Relaxed structures: HfNbNiGe2

In HfNbNiGe2, one Ni atom in 6 was replaced by Al, Cu or Pt. All runs used one cell of 30 atoms, in which the atoms and the lattice relaxed.

HfNbNiGe2 (C2/m), relaxed in r2SCAN+rVV10:
{"group": "C2/m", "cell": {"a": 9.619, "b": 3.887, "c": 9.425, "beta": 118.0}, "sites": [["Ge", "4i", 0.033, 0.5, 0.3874], ["Ge", "4i", 0.1529, 0.5, 0.0648], ["Hf", "4i", 0.0078, 0, 0.1788], ["Nb", "4i", 0.1878, 0, 0.6038], ["Ni", "4i", 0.2115, 0.5, 0.8408]]}

HfNbNiGe2 (C2/m), relaxed in HSE12s:
{"group": "C2/m", "cell": {"a": 9.612, "b": 3.904, "c": 9.427, "beta": 118.31}, "sites": [["Ge", "4i", 0.0305, 0.5, 0.3863], ["Ge", "4i", 0.153, 0.5, 0.0673], ["Hf", "4i", 0.0077, 0, 0.179], ["Nb", "4i", 0.1881, 0, 0.601], ["Ni", "4i", 0.2127, 0.5, 0.8449]]}

Al substituting for Ni in HfNbNiGe2 (C2/m), 1 in 6, relaxed in r2SCAN:
30
Lattice="4.8912 -5.806 0.0049 -4.8912 -5.806 -0.0049 4.4894 0 -8.3852" pbc="T T T"
Ge 5.606 -9.615 -7.891
Ge 5.606 -1.997 -7.891
Ge 5.729 -5.806 -7.845
Ni 6.646 -7.761 -7.037
Ni 6.646 -3.851 -7.037
Hf 3.812 -7.712 -6.858
Hf -1.126 -5.806 -6.926
Al 1.688 -5.806 -6.921
Hf 3.812 -3.9 -6.858
Ge 3.088 -9.688 -5.136
Nb 0.883 -7.698 -5.092
Nb 5.814 -5.806 -5.095
Nb 0.883 -3.914 -5.092
Ge 3.088 -1.924 -5.136
Ge 3.214 -5.806 -4.98
Ge 1.426 -9.676 -3.267
Nb 3.643 -7.826 -3.288
Nb -1.261 -5.806 -3.315
Ge 1.43 -5.806 -3.252
Nb 3.643 -3.786 -3.288
Ge 1.426 -1.936 -3.267
Hf 0.684 -7.738 -1.539
Hf 5.549 -5.806 -1.535
Hf 0.684 -3.874 -1.539
Ni -2.187 -7.699 -1.311
Ni 2.757 -5.806 -1.35
Ni -2.187 -3.913 -1.311
Ge -1.257 -9.652 -0.57
Ge -1.143 -5.806 -0.585
Ge -1.257 -1.96 -0.57

Al substituting for Ni in HfNbNiGe2 (C2/m), 1 in 6, relaxed in PBEsol:
30
Lattice="4.8627 -5.7848 0.0112 -4.8627 -5.7848 -0.0112 4.4525 0 -8.3257" pbc="T T T"
Ge 5.561 -9.58 -7.832
Ge 5.688 -5.785 -7.787
Ge 5.561 -1.989 -7.832
Ni 6.594 -7.734 -6.976
Ni 6.594 -3.836 -6.976
Hf -1.131 -5.785 -6.884
Al 1.671 -5.785 -6.865
Hf 3.779 -7.683 -6.81
Hf 3.779 -3.887 -6.81
Ge 3.074 -9.652 -5.098
Nb 0.874 -7.677 -5.054
Nb 5.784 -5.785 -5.051
Nb 0.874 -3.893 -5.054
Ge 3.074 -1.918 -5.098
Ge 3.202 -5.785 -4.937
Nb 3.611 -7.798 -3.263
Nb -1.267 -5.785 -3.297
Nb 3.611 -3.771 -3.263
Ge 1.405 -9.639 -3.248
Ge 1.404 -5.785 -3.235
Ge 1.405 -1.931 -3.248
Hf 0.68 -7.711 -1.527
Hf 5.516 -5.785 -1.521
Hf 0.68 -3.859 -1.527
Ni -2.172 -7.671 -1.312
Ni 2.743 -5.785 -1.349
Ni -2.172 -3.899 -1.312
Ge -1.251 -9.617 -0.568
Ge -1.133 -5.785 -0.586
Ge -1.251 -1.953 -0.568

Al substituting for Ni in HfNbNiGe2 (C2/m), 1 in 6, relaxed in r2SCAN+rVV10:
30
Lattice="4.8744 -5.7905 0.007 -4.8744 -5.7905 -0.007 4.4704 0 -8.3587" pbc="T T T"
Ge 5.583 -9.59 -7.866
Ge 5.583 -1.991 -7.866
Ge 5.706 -5.791 -7.823
Ni 6.616 -7.74 -7.012
Ni 6.616 -3.841 -7.012
Hf -1.127 -5.791 -6.909
Al 1.679 -5.791 -6.901
Hf 3.794 -7.692 -6.837
Hf 3.794 -3.889 -6.837
Ge 3.075 -9.663 -5.12
Nb 0.877 -7.677 -5.076
Nb 5.791 -5.791 -5.076
Nb 0.877 -3.905 -5.076
Ge 3.075 -1.918 -5.12
Ge 3.199 -5.791 -4.966
Ge 1.421 -9.649 -3.256
Nb 3.629 -7.807 -3.278
Nb -1.258 -5.791 -3.305
Nb 3.629 -3.775 -3.278
Ge 1.421 -1.932 -3.256
Ge 1.425 -5.791 -3.241
Hf 0.683 -7.717 -1.532
Hf 5.53 -5.791 -1.529
Hf 0.683 -3.864 -1.532
Ni -2.177 -7.677 -1.308
Ni 2.752 -5.791 -1.345
Ni -2.177 -3.904 -1.308
Ge -1.253 -9.625 -0.567
Ge -1.137 -5.791 -0.58
Ge -1.253 -1.956 -0.567

Al substituting for Ni in HfNbNiGe2 (C2/m), 1 in 6, relaxed in HSE06:
30
Lattice="4.8843 -5.811 -0.0062 -4.8843 -5.811 0.0062 4.5021 0 -8.3649" pbc="T T T"
Ge 5.612 -9.622 -7.866
Ge 5.612 -2 -7.866
Ge 5.734 -5.811 -7.817
Ni 6.662 -7.768 -7.048
Ni 6.662 -3.854 -7.048
Hf -1.105 -5.811 -6.892
Al 1.701 -5.811 -6.897
Hf 3.825 -7.719 -6.832
Hf 3.825 -3.903 -6.832
Ge 3.086 -9.7 -5.126
Nb 0.884 -7.695 -5.067
Nb 5.813 -5.811 -5.08
Nb 0.884 -3.927 -5.067
Ge 3.086 -1.922 -5.126
Ge 3.222 -5.811 -4.953
Ge 1.441 -9.682 -3.261
Nb 3.655 -7.841 -3.296
Nb -1.242 -5.811 -3.311
Nb 3.655 -3.782 -3.296
Ge 1.441 -1.94 -3.261
Ge 1.44 -5.811 -3.239
Hf 5.541 -5.811 -1.554
Hf 0.684 -7.747 -1.54
Hf 0.684 -3.875 -1.54
Ni -2.189 -7.705 -1.285
Ni 2.748 -5.811 -1.335
Ni -2.189 -3.917 -1.285
Ge -1.252 -9.66 -0.58
Ge -1.139 -5.811 -0.591
Ge -1.252 -1.962 -0.58

Al substituting for Ni in HfNbNiGe2 (C2/m), 1 in 6, relaxed in HSE12s:
30
Lattice="4.8793 -5.806 -0.0108 -4.8793 -5.806 0.0108 4.5055 0 -8.3572" pbc="T T T"
Ge 5.614 -9.61 -7.857
Ge 5.614 -2.002 -7.857
Ge 5.732 -5.806 -7.805
Ni 6.666 -7.76 -7.056
Ni 6.666 -3.852 -7.056
Hf -1.097 -5.806 -6.881
Al 1.705 -5.806 -6.9
Hf 3.827 -7.712 -6.826
Hf 3.827 -3.9 -6.826
Ge 3.079 -9.691 -5.126
Nb 0.885 -7.681 -5.058
Nb 5.806 -5.806 -5.072
Nb 0.885 -3.931 -5.058
Ge 3.079 -1.921 -5.126
Ge 3.214 -5.806 -4.951
Ge 1.452 -9.673 -3.255
Nb 3.661 -7.833 -3.3
Nb -1.233 -5.806 -3.311
Nb 3.661 -3.779 -3.3
Ge 1.452 -1.939 -3.255
Ge 1.45 -5.806 -3.228
Hf 5.537 -5.806 -1.556
Hf 0.685 -7.741 -1.537
Hf 0.685 -3.871 -1.537
Ni -2.189 -7.699 -1.272
Ni 2.741 -5.806 -1.32
Ni -2.189 -3.913 -1.272
Ge -1.247 -9.652 -0.583
Ge -1.136 -5.806 -0.594
Ge -1.247 -1.96 -0.583

Cu substituting for Ni in HfNbNiGe2 (C2/m), 1 in 6, relaxed in r2SCAN:
30
Lattice="4.8492 -5.8259 -0.0048 -4.8492 -5.8259 0.0048 4.4677 0 -8.3678" pbc="T T T"
Ge 5.632 -9.704 -7.837
Ge 5.675 -5.826 -7.831
Ge 5.632 -1.948 -7.837
Ni 6.571 -7.778 -7.04
Cu 1.704 -5.826 -6.96
Ni 6.571 -3.874 -7.04
Hf 3.768 -7.764 -6.865
Hf -1.11 -5.826 -6.888
Hf 3.768 -3.888 -6.865
Ge 3.063 -9.715 -5.127
Nb 0.876 -7.773 -5.056
Ge 3.112 -5.826 -5.069
Nb 5.748 -5.826 -5.07
Nb 0.876 -3.879 -5.056
Ge 3.063 -1.937 -5.127
Nb 3.599 -7.799 -3.303
Nb -1.255 -5.826 -3.306
Ge 1.41 -5.826 -3.256
Nb 3.599 -3.852 -3.303
Ge 1.415 -9.708 -3.248
Ge 1.415 -1.944 -3.248
Hf 0.707 -7.764 -1.511
Hf 5.542 -5.826 -1.522
Hf 0.707 -3.887 -1.511
Ni -2.121 -7.751 -1.314
Ni 2.753 -5.826 -1.349
Ni -2.121 -3.901 -1.314
Ge -1.21 -9.701 -0.551
Ge -1.164 -5.826 -0.561
Ge -1.21 -1.951 -0.551

Cu substituting for Ni in HfNbNiGe2 (C2/m), 1 in 6, relaxed in PBEsol:
30
Lattice="4.8203 -5.805 0.0016 -4.8203 -5.805 -0.0016 4.4302 0 -8.3079" pbc="T T T"
Ge 5.59 -9.67 -7.777
Ge 5.631 -5.805 -7.772
Ge 5.59 -1.94 -7.777
Ni 6.519 -7.75 -6.978
Ni 6.519 -3.86 -6.978
Cu 1.685 -5.805 -6.906
Hf 3.733 -7.736 -6.817
Hf -1.115 -5.805 -6.846
Hf 3.733 -3.874 -6.817
Ge 3.049 -9.68 -5.087
Ge 3.049 -1.93 -5.087
Nb 0.872 -7.746 -5.021
Ge 3.098 -5.805 -5.03
Nb 5.717 -5.805 -5.028
Nb 0.872 -3.863 -5.021
Nb 3.564 -7.77 -3.278
Nb -1.261 -5.805 -3.288
Nb 3.564 -3.84 -3.278
Ge 1.391 -9.673 -3.229
Ge 1.385 -5.805 -3.236
Ge 1.391 -1.937 -3.229
Hf 0.704 -7.737 -1.499
Hf 5.51 -5.805 -1.505
Hf 0.704 -3.873 -1.499
Ni -2.106 -7.724 -1.317
Ni 2.737 -5.805 -1.343
Ni -2.106 -3.886 -1.317
Ge -1.161 -5.805 -0.559
Ge -1.203 -9.667 -0.549
Ge -1.203 -1.943 -0.549

Cu substituting for Ni in HfNbNiGe2 (C2/m), 1 in 6, relaxed in r2SCAN+rVV10:
30
Lattice="4.8328 -5.8115 -0.002 -4.8328 -5.8115 0.002 4.4478 0 -8.3383" pbc="T T T"
Ge 5.607 -9.68 -7.81
Ge 5.65 -5.811 -7.805
Ge 5.607 -1.943 -7.81
Ni 6.541 -7.759 -7.014
Ni 6.541 -3.864 -7.014
Hf -1.112 -5.811 -6.868
Cu 1.693 -5.811 -6.94
Hf 3.748 -7.745 -6.841
Hf 3.748 -3.878 -6.841
Ge 3.047 -9.692 -5.11
Ge 3.096 -5.811 -5.053
Ge 3.047 -1.931 -5.11
Nb 0.869 -7.752 -5.038
Nb 5.723 -5.811 -5.048
Nb 0.869 -3.871 -5.038
Nb 3.587 -7.782 -3.292
Nb -1.251 -5.811 -3.296
Nb 3.587 -3.841 -3.292
Ge 1.41 -9.683 -3.236
Ge 1.406 -5.811 -3.243
Ge 1.41 -1.94 -3.236
Hf 0.707 -7.745 -1.504
Hf 5.526 -5.811 -1.514
Hf 0.707 -3.878 -1.504
Ni -2.111 -7.732 -1.31
Ni 2.748 -5.811 -1.342
Ni -2.111 -3.891 -1.31
Ge -1.16 -5.811 -0.557
Ge -1.205 -9.676 -0.548
Ge -1.205 -1.947 -0.548

Cu substituting for Ni in HfNbNiGe2 (C2/m), 1 in 6, relaxed in HSE06:
30
Lattice="4.8386 -5.8394 -0.0131 -4.8386 -5.8394 0.0131 4.4723 0 -8.3453" pbc="T T T"
Ge 5.624 -9.72 -7.81
Ge 5.67 -5.839 -7.802
Ge 5.624 -1.958 -7.81
Ni 6.569 -7.794 -7.045
Ni 6.569 -3.884 -7.045
Hf -1.102 -5.839 -6.859
Cu 1.706 -5.839 -6.949
Hf 3.767 -7.78 -6.844
Hf 3.767 -3.899 -6.844
Ge 3.056 -9.737 -5.118
Ge 3.113 -5.839 -5.05
Ge 3.056 -1.942 -5.118
Nb 0.875 -7.787 -5.027
Nb 5.741 -5.839 -5.046
Nb 0.875 -3.891 -5.027
Nb 3.607 -7.821 -3.31
Nb -1.24 -5.839 -3.308
Nb 3.607 -3.858 -3.31
Ge 1.428 -9.729 -3.236
Ge 1.419 -5.839 -3.243
Ge 1.428 -1.95 -3.236
Hf 0.713 -7.784 -1.511
Hf 5.535 -5.839 -1.531
Hf 0.713 -3.895 -1.511
Ni -2.115 -7.769 -1.285
Ni 2.749 -5.839 -1.331
Ni -2.115 -3.91 -1.285
Ge -1.202 -9.723 -0.557
Ge -1.152 -5.839 -0.573
Ge -1.202 -1.956 -0.557

Cu substituting for Ni in HfNbNiGe2 (C2/m), 1 in 6, relaxed in HSE12s:
30
Lattice="4.8354 -5.8347 -0.0175 -4.8354 -5.8347 0.0175 4.4769 0 -8.3344" pbc="T T T"
Ge 5.621 -9.708 -7.794
Ge 5.669 -5.835 -7.784
Ge 5.621 -1.961 -7.794
Ni 6.579 -7.788 -7.054
Ni 6.579 -3.882 -7.054
Cu 1.711 -5.835 -6.948
Hf 3.771 -7.773 -6.836
Hf -1.096 -5.835 -6.847
Hf 3.771 -3.897 -6.836
Ge 3.048 -9.728 -5.117
Ge 3.048 -1.941 -5.117
Nb 0.873 -7.783 -5.012
Ge 3.107 -5.835 -5.045
Nb 5.736 -5.835 -5.035
Nb 0.873 -3.887 -5.012
Nb 3.617 -7.816 -3.315
Nb -1.228 -5.835 -3.309
Nb 3.617 -3.853 -3.315
Ge 1.443 -9.722 -3.227
Ge 1.433 -5.835 -3.234
Ge 1.443 -1.947 -3.227
Hf 0.713 -7.778 -1.509
Hf 5.532 -5.835 -1.532
Hf 0.713 -3.891 -1.509
Ni -2.12 -7.762 -1.265
Ni 2.74 -5.835 -1.316
Ni -2.12 -3.907 -1.265
Ge -1.197 -9.715 -0.565
Ge -1.146 -5.835 -0.582
Ge -1.197 -1.954 -0.565

Pt substituting for Ni in HfNbNiGe2 (C2/m), 1 in 6, relaxed in r2SCAN:
30
Lattice="4.8483 -5.891 -0.0009 -4.8483 -5.891 0.0009 4.4601 0 -8.3715" pbc="T T T"
Ge 5.624 -9.713 -7.881
Ge 5.624 -2.069 -7.881
Ge 5.645 -5.891 -7.834
Ni 6.56 -7.828 -7.024
Pt 1.653 -5.891 -7.005
Ni 6.56 -3.954 -7.024
Hf 3.758 -7.866 -6.857
Hf -1.165 -5.891 -6.86
Hf 3.758 -3.916 -6.857
Ge 3.062 -9.812 -5.12
Nb 5.771 -5.891 -5.063
Ge 3.062 -1.97 -5.12
Nb 0.862 -7.933 -5.038
Ge 3.155 -5.891 -5.05
Nb 0.862 -3.85 -5.038
Nb 3.587 -7.885 -3.305
Nb -1.259 -5.891 -3.33
Ge 1.406 -5.891 -3.269
Nb 3.587 -3.897 -3.305
Ge 1.403 -9.842 -3.232
Ge 1.403 -1.94 -3.232
Hf 0.713 -7.847 -1.525
Hf 5.555 -5.891 -1.486
Hf 0.713 -3.935 -1.525
Ni -2.084 -7.859 -1.345
Ni 2.75 -5.891 -1.335
Ni -2.084 -3.923 -1.345
Ge -1.157 -5.891 -0.598
Ge -1.212 -9.817 -0.544
Ge -1.212 -1.965 -0.544

Pt substituting for Ni in HfNbNiGe2 (C2/m), 1 in 6, relaxed in PBEsol:
30
Lattice="4.8201 -5.8738 0.0053 -4.8201 -5.8738 -0.0053 4.4235 0 -8.305" pbc="T T T"
Ge 5.579 -9.682 -7.813
Ge 5.603 -5.874 -7.768
Ge 5.579 -2.066 -7.813
Ni 6.512 -7.804 -6.955
Pt 1.634 -5.874 -6.955
Ni 6.512 -3.944 -6.955
Hf 3.723 -7.842 -6.804
Hf -1.168 -5.874 -6.813
Hf 3.723 -3.906 -6.804
Ge 3.052 -9.784 -5.074
Ge 3.052 -1.964 -5.074
Nb 0.866 -7.903 -5.001
Ge 3.139 -5.874 -5.008
Nb 5.737 -5.874 -5.014
Nb 0.866 -3.844 -5.001
Nb 3.552 -7.859 -3.278
Nb -1.267 -5.874 -3.307
Ge 1.38 -5.874 -3.25
Nb 3.552 -3.889 -3.278
Ge 1.379 -9.813 -3.21
Ge 1.379 -1.935 -3.21
Hf 0.709 -7.824 -1.513
Hf 5.526 -5.874 -1.462
Hf 0.709 -3.924 -1.513
Ni -2.072 -7.835 -1.341
Ni 2.734 -5.874 -1.332
Ni -2.072 -3.913 -1.341
Ge -1.148 -5.874 -0.598
Ge -1.209 -9.789 -0.545
Ge -1.209 -1.958 -0.545

Pt substituting for Ni in HfNbNiGe2 (C2/m), 1 in 6, relaxed in r2SCAN+rVV10:
30
Lattice="4.8342 -5.8745 0.002 -4.8342 -5.8745 -0.002 4.4422 0 -8.3404" pbc="T T T"
Ge 5.599 -9.687 -7.85
Ge 5.599 -2.062 -7.85
Ge 5.622 -5.875 -7.804
Ni 6.537 -7.807 -6.999
Pt 1.645 -5.875 -6.982
Ni 6.537 -3.942 -6.999
Hf 3.74 -7.844 -6.833
Hf -1.166 -5.875 -6.839
Hf 3.74 -3.905 -6.833
Ge 3.047 -9.785 -5.103
Ge 3.047 -1.964 -5.103
Nb 0.855 -7.91 -5.019
Ge 3.142 -5.875 -5.031
Nb 5.75 -5.875 -5.041
Nb 0.855 -3.839 -5.019
Nb 3.578 -7.865 -3.293
Nb -1.256 -5.875 -3.32
Ge 1.402 -5.875 -3.258
Nb 3.578 -3.884 -3.293
Ge 1.4 -9.814 -3.218
Ge 1.4 -1.935 -3.218
Hf 0.712 -7.824 -1.519
Hf 5.541 -5.875 -1.475
Hf 0.712 -3.925 -1.519
Ni -2.079 -7.837 -1.338
Ni 2.741 -5.875 -1.329
Ni -2.079 -3.912 -1.338
Ge -1.15 -5.875 -0.597
Ge -1.207 -9.79 -0.544
Ge -1.207 -1.959 -0.544

Pt substituting for Ni in HfNbNiGe2 (C2/m), 1 in 6, relaxed in HSE06:
30
Lattice="4.8362 -5.9008 -0.0084 -4.8362 -5.9008 0.0084 4.462 0 -8.3468" pbc="T T T"
Ge 5.619 -9.73 -7.852
Ge 5.619 -2.071 -7.852
Ge 5.635 -5.901 -7.8
Ni 6.554 -7.842 -7.029
Pt 1.655 -5.901 -6.99
Ni 6.554 -3.96 -7.029
Hf 3.755 -7.875 -6.835
Hf -1.155 -5.901 -6.826
Hf 3.755 -3.927 -6.835
Ge 3.05 -9.823 -5.113
Ge 3.05 -1.979 -5.113
Nb 0.856 -7.932 -5.008
Ge 3.153 -5.901 -5.032
Nb 5.765 -5.901 -5.04
Nb 0.856 -3.869 -5.008
Nb 3.595 -7.902 -3.313
Nb -1.24 -5.901 -3.335
Nb 3.595 -3.9 -3.313
Ge 1.414 -9.856 -3.221
Ge 1.418 -5.901 -3.249
Ge 1.414 -1.946 -3.221
Hf 0.719 -7.865 -1.519
Hf 5.542 -5.901 -1.496
Hf 0.719 -3.937 -1.519
Ni -2.077 -7.868 -1.322
Ni 2.742 -5.901 -1.308
Ni -2.077 -3.934 -1.322
Ge -1.203 -9.83 -0.553
Ge -1.148 -5.901 -0.599
Ge -1.203 -1.971 -0.553

Pt substituting for Ni in HfNbNiGe2 (C2/m), 1 in 6, relaxed in HSE12s:
30
Lattice="4.8324 -5.8954 -0.0127 -4.8324 -5.8954 0.0127 4.4659 0 -8.3336" pbc="T T T"
Ge 5.615 -9.721 -7.831
Ge 5.632 -5.895 -7.779
Ge 5.615 -2.07 -7.831
Ni 6.562 -7.835 -7.037
Pt 1.665 -5.895 -6.985
Ni 6.562 -3.956 -7.037
Hf 3.759 -7.866 -6.825
Hf -1.146 -5.895 -6.814
Hf 3.759 -3.925 -6.825
Ge 3.039 -9.814 -5.112
Ge 3.039 -1.977 -5.112
Nb 0.852 -7.919 -4.992
Ge 3.149 -5.895 -5.024
Nb 5.763 -5.895 -5.031
Nb 0.852 -3.872 -4.992
Nb 3.603 -7.899 -3.317
Nb -1.227 -5.895 -3.336
Nb 3.603 -3.892 -3.317
Ge 1.428 -9.846 -3.212
Ge 1.433 -5.895 -3.236
Ge 1.428 -1.944 -3.212
Hf 0.719 -7.859 -1.515
Hf 5.536 -5.895 -1.499
Hf 0.719 -3.932 -1.515
Ni -2.083 -7.859 -1.301
Ni 2.732 -5.895 -1.289
Ni -2.083 -3.932 -1.301
Ge -1.197 -9.82 -0.561
Ge -1.142 -5.895 -0.605
Ge -1.197 -1.971 -0.561
